Monoclinic Si6S5 from first principles

Si6S5 was derived from Pb6S5 (C2/m) by replacing Pb by Si.

Structure relaxed by PBEsol in the program VASP. Also run on that structure: the hybrid HSE06 (VASP). Relaxed separately: the machine-learned potential PET-OMat-S.

Computing times, on virtual CPUs of a shared Intel Xeon server
Method | k-points | One run
PBEsol (VASP) | 5×5×5 | 1.8 min on 1 CPU
TM (VASP) | 5×5×5 | 38 min on 1 CPU
HSE06 (VASP) | 6×6×6 | 20 min on 16 CPUs
PET-OMat-S | n/a | under 1 s on 1 CPU
One run is the wall time to compute the 11-atom cell from scratch, at fixed geometry with those k-points, plus any analysis of its bands, orbitals and charges, which differs between methods. HSE06 (VASP) takes its exact exchange from every second k-point along each axis.

An atom moved by 1.2 Å as the cell relaxed, so its bonds may not be those that it was built with. The cell's proportions changed by 50% as it relaxed. A machine-learned potential finds that this structure, once disturbed, distorts and gains at least 295 meV per atom. The formation energy's elemental references include the S8 molecule. HSE06 tends to make a metal's bands too wide and its moments too large, so a GGA is often nearer to measurement. The density of states is a broadened average over interpolated bands, and can be 20% or more from the value at the Fermi level itself.

The crystal is monoclinic (C2/m). Its primitive cell in extended XYZ format, in Å:
11
Lattice="2.8539 -6.5902 0.4592 2.8539 6.5902 0.4592 -1.0249 0 5.7425" pbc="T T T"
S 0 0 0
S 2.854 -1.66 0.459
S 2.854 1.66 0.459
S 2.341 -4.302 3.33
S 2.341 4.302 3.33
Si 0.967 0 4.933
Si 3.716 0 1.727
Si 3.3 -1.198 4.127
Si 1.383 1.198 2.534
Si 1.383 -1.198 2.534
Si 3.3 1.198 4.127

Formation energy (eV/atom): PBEsol gives 0.005, PET-OMat-S gives 0.047
Volume per atom (Å³): PBEsol gives 20.20, PET-OMat-S gives 23.42
Density of states within 0.4 eV of E_F (states/eV per atom): PBEsol gives 0.31, HSE06 gives 0.24

It has no band gap in PBEsol, and the states at the Fermi level are mainly Si p, S p and Si s. It has none in HSE06 either.

At 0 K, PET-OMat-S finds it unstable, with imaginary vibration at the zone centre (down to 151i cm⁻¹).